Relaxed structures: Cu2HfGeO6

In Cu2HfGeO6 at 4 GPa, every Cu atom was replaced by Mg or Cd. Each began in the structure of Cu2HfGeO6, and the atoms and the lattice relaxed at 4 GPa within its symmetry.

Cu2HfGeO6 (R3), at 4 GPa, relaxed in PBEsol (Quantum ESPRESSO):
{"group": "R3", "cell": {"a": 5.039, "c": 13.83}, "sites": [["Cu", "3a", 0, 0, 0.2084], ["Cu", "3a", 0, 0, 0.6983], ["Ge", "3a", 0, 0, 0.0042], ["Hf", "3a", 0, 0, 0.4987], ["O", "9b", 0.0012, 0.2956, 0.095], ["O", "9b", 0.0026, 0.6359, 0.2695]]}

Cd2HfGeO6 (R3), at 4 GPa, relaxed in PBEsol (Quantum ESPRESSO):
{"group": "R3", "cell": {"a": 5.377, "c": 13.405}, "sites": [["Cd", "3a", 0, 0, 0.2538], ["Cd", "3a", 0, 0, 0.7532], ["Ge", "3a", 0, 0, 0.9997], ["Hf", "3a", 0, 0, 0.4999], ["O", "9b", 0.0157, 0.602, 0.7457], ["O", "9b", 0.0817, 0.3521, 0.5846]]}
